Relaxed structures: NdOI

Hydrostatic pressure was applied to NdOI. The atoms and the lattice relaxed at each pressure.

NdOI (P4/nmm), spin-polarized, relaxed in PBE+D3(BJ) (VASP):
{"group": "P4/nmm", "origin": 2, "cell": {"a": 4.044, "c": 8.913}, "sites": [["I", "2c", 0.25, 0.25, 0.3346], ["Nd", "2c", 0.25, 0.25, 0.8717], ["O", "2a", 0.25, 0.75, 0]]}

NdOI (P4/nmm), at 2 GPa, spin-polarized, relaxed in PBE+D3(BJ) (VASP):
{"group": "P4/nmm", "origin": 2, "cell": {"a": 4.023, "c": 8.466}, "sites": [["I", "2c", 0.25, 0.25, 0.3448], ["Nd", "2c", 0.25, 0.25, 0.8651], ["O", "2a", 0.25, 0.75, 0]]}

NdOI (P4/nmm), at 4 GPa, spin-polarized, relaxed in PBE+D3(BJ) (VASP):
{"group": "P4/nmm", "origin": 2, "cell": {"a": 4.014, "c": 8.097}, "sites": [["I", "2c", 0.25, 0.25, 0.3517], ["Nd", "2c", 0.25, 0.25, 0.8595], ["O", "2a", 0.25, 0.75, 0]]}

NdOI (P4/nmm), at 8 GPa, spin-polarized, relaxed in PBE+D3(BJ) (VASP):
{"group": "P4/nmm", "origin": 2, "cell": {"a": 4.019, "c": 7.479}, "sites": [["I", "2c", 0.25, 0.25, 0.3613], ["Nd", "2c", 0.25, 0.25, 0.8499], ["O", "2a", 0.25, 0.75, 0]]}
